Fe2PtCo3Ir2 (Pmmm)

Fe2PtCo3Ir2 was modelled from Fe2PtPd3Ni2 (Pmmm; itself made from Ni3Fe by substitution) by replacing Ni by Ir, then replacing Pd by Co.

How was it computed?
We optimised the atoms and lattice with plane-wave PBEsol in VASP, keeping the symmetry. We then ran mTASK (VASP) on the result. For comparison we relaxed it with the machine-learned potential MACE-MPA-0.

Computing times, on virtual CPUs of a shared Intel Xeon server
Method | k-points | One run
PBEsol (VASP) | 10×10×5 | not given
mTASK (VASP) | 10×10×5 | not given
MACE-MPA-0 | n/a | under 1 s on 1 CPU
PBEsol+DMFT (w2dynamics) | 10×10×6 | 10 min on 16 CPUs
One run is the wall time to compute the 8-atom cell from scratch, at fixed geometry with those k-points, plus any analysis of its bands, orbitals and charges, which differs between methods. DMFT's k-points and times are for primitive cells, which can have fewer atoms, and one run covers its bands and all the iterations of its loop.

The anisotropy is the energy with the spins across an axis, as a mean over such directions, less that with them along it. Here that axis is the orthorhombic axis of 7.11 Å. It is the spin-orbit part alone, with no dipolar or shape energy, for a perfectly ordered crystal at 0 K, from the magnetic force theorem on a finer k-mesh than the one listed (in the first method, 17×18×9). In tests on 17 metals, PBEsol gave the measured sign for 16, but came within a factor of two for only 10. mTASK is a more strongly nonlocal form of the meta-GGA TASK, made for the gaps of low-dimensional materials. The spins were started parallel, and another order may lie lower.

Where are the atoms?
The crystal is orthorhombic (Pmmm). Its primitive cell in POSCAR format:
Fe2PtCo3Ir2
1.0
3.7007 0 0
0 3.6667 0
0 0 7.1062
Fe Ir Co Pt
2 2 3 1
Direct
0 0 0.7599
0 0 0.2401
0.5 0 0
0 0.5 0.5
0 0.5 0
0.5 0.5 0.7563
0.5 0.5 0.2437
0.5 0 0.5

What does the calculation predict?
Method | Formation energy (eV/atom) | Spin moment per atom (μB) | Volume per atom (Å³) | Magnetocrystalline anisotropy (positive for an easy axis), in meV/atom
PBEsol | −0.003 | 1.01 | 12.05 | −0.948
MACE-MPA-0 | −0.011 | n/a | 12.92 | n/a
mTASK | n/a | 1.82 | n/a | n/a

It has no band gap in PBEsol, and the states at the Fermi level are mainly Co d, Ir d and Fe d. Dynamical mean-field theory (PBEsol+DMFT in w2dynamics; U = 7.3 eV and J = 0.88 eV on Co d; U = 6.6 eV and J = 0.82 eV on Fe d) describes the paramagnet at 600 K. Such results depend on U and J. The paramagnet is a metal whose quasiparticles are damped, so its mass enhancement is rough. It has a mass enhancement of 2.6 and unscreened d moments of up to 1.8 μB.

What is known of its stability?
At 0 K, MACE-MPA-0 finds no imaginary vibration in a supercell of 32 atoms.